Relaxed structures: CdCr2S4

In CdCr2S4, one Cd atom in 4 was replaced by Al, Fe or Ga. All runs used one cell of 28 atoms, in which the atoms and the lattice relaxed.

CdCr2S4 (I41/amd), spin-polarized, relaxed in r2SCAN (VASP):
{"group": "I4_1/amd", "origin": 2, "cell": {"a": 7.271, "c": 10.287}, "sites": [["Cd", "4a", 0, 0.25, 0.875], ["Cr", "8d", 0, 0, 0.5], ["S", "16h", 0, 0.0306, 0.2654]]}

CdCr2S4 (I41/amd), spin-polarized, relaxed in PBEsol (GPAW):
{"group": "I4_1/amd", "origin": 2, "cell": {"a": 7.177, "c": 10.147}, "sites": [["Cd", "4a", 0, 0.25, 0.875], ["Cr", "8d", 0, 0, 0.5], ["S", "16h", 0, 0.0316, 0.2658]]}

Al substituting for Cd in CdCr2S4 (I41/amd), 1 in 4, spin-polarized, relaxed in r2SCAN (VASP):
{"group": "P-4m2", "cell": {"a": 7.232, "c": 10.229}, "sites": [["Al", "1c", 0.5, 0.5, 0.5], ["Cd", "1a", 0, 0, 0], ["Cd", "2g", 0, 0.5, 0.7507], ["Cr", "4j", 0, 0.2505, 0.3797], ["Cr", "4k", 0.2527, 0.5, 0.128], ["S", "4j", 0, 0.218, 0.6121], ["S", "4j", 0, 0.2815, 0.1448], ["S", "4k", 0.2387, 0.5, 0.3724], ["S", "4k", 0.2786, 0.5, 0.8921]]}

Al substituting for Cd in CdCr2S4 (I41/amd), 1 in 4, spin-polarized, relaxed in PBEsol (GPAW):
{"group": "P-4m2", "cell": {"a": 7.122, "c": 10.073}, "sites": [["Al", "1c", 0.5, 0.5, 0.5], ["Cd", "1a", 0, 0, 0], ["Cd", "2g", 0, 0.5, 0.7519], ["Cr", "4j", 0, 0.2496, 0.3792], ["Cr", "4k", 0.2519, 0.5, 0.1277], ["S", "4j", 0, 0.2168, 0.6117], ["S", "4j", 0, 0.2819, 0.145], ["S", "4k", 0.2334, 0.5, 0.3701], ["S", "4k", 0.28, 0.5, 0.893]]}

Fe substituting for Cd in CdCr2S4 (I41/amd), 1 in 4, spin-polarized, relaxed in r2SCAN (VASP):
{"group": "P-4m2", "cell": {"a": 7.221, "c": 10.23}, "sites": [["Cd", "1a", 0, 0, 0], ["Cd", "2g", 0, 0.5, 0.7498], ["Cr", "4j", 0, 0.2518, 0.3777], ["Cr", "4k", 0.2515, 0.5, 0.1278], ["Fe", "1c", 0.5, 0.5, 0.5], ["S", "4j", 0, 0.2183, 0.6109], ["S", "4j", 0, 0.281, 0.1435], ["S", "4k", 0.2332, 0.5, 0.3686], ["S", "4k", 0.2789, 0.5, 0.8918]]}

Fe substituting for Cd in CdCr2S4 (I41/amd), 1 in 4, spin-polarized, relaxed in PBEsol (GPAW):
{"group": "P-4m2", "cell": {"a": 7.12, "c": 10.094}, "sites": [["Cd", "1a", 0, 0, 0], ["Cd", "2g", 0, 0.5, 0.7499], ["Cr", "4j", 0, 0.2519, 0.378], ["Cr", "4k", 0.2517, 0.5, 0.128], ["Fe", "1c", 0.5, 0.5, 0.5], ["S", "4j", 0, 0.2173, 0.6106], ["S", "4j", 0, 0.2819, 0.1445], ["S", "4k", 0.2344, 0.5, 0.3693], ["S", "4k", 0.2795, 0.5, 0.8926]]}

Ga substituting for Cd in CdCr2S4 (I41/amd), 1 in 4, spin-polarized, relaxed in r2SCAN (VASP):
{"group": "P-4m2", "cell": {"a": 7.234, "c": 10.257}, "sites": [["Cd", "1a", 0, 0, 0], ["Cd", "2g", 0, 0.5, 0.751], ["Cr", "4j", 0, 0.2493, 0.3795], ["Cr", "4k", 0.2524, 0.5, 0.1271], ["Ga", "1c", 0.5, 0.5, 0.5], ["S", "4j", 0, 0.2187, 0.6116], ["S", "4j", 0, 0.2811, 0.145], ["S", "4k", 0.2356, 0.5, 0.37], ["S", "4k", 0.2787, 0.5, 0.8919]]}

Ga substituting for Cd in CdCr2S4 (I41/amd), 1 in 4, spin-polarized, relaxed in PBEsol (GPAW):
{"group": "P-4m2", "cell": {"a": 7.127, "c": 10.089}, "sites": [["Cd", "1a", 0, 0, 0], ["Cd", "2g", 0, 0.5, 0.7515], ["Cr", "4j", 0, 0.2499, 0.3786], ["Cr", "4k", 0.2516, 0.5, 0.1272], ["Ga", "1c", 0.5, 0.5, 0.5], ["S", "4j", 0, 0.2172, 0.6112], ["S", "4j", 0, 0.2816, 0.1443], ["S", "4k", 0.2273, 0.5, 0.3666], ["S", "4k", 0.2802, 0.5, 0.8925]]}
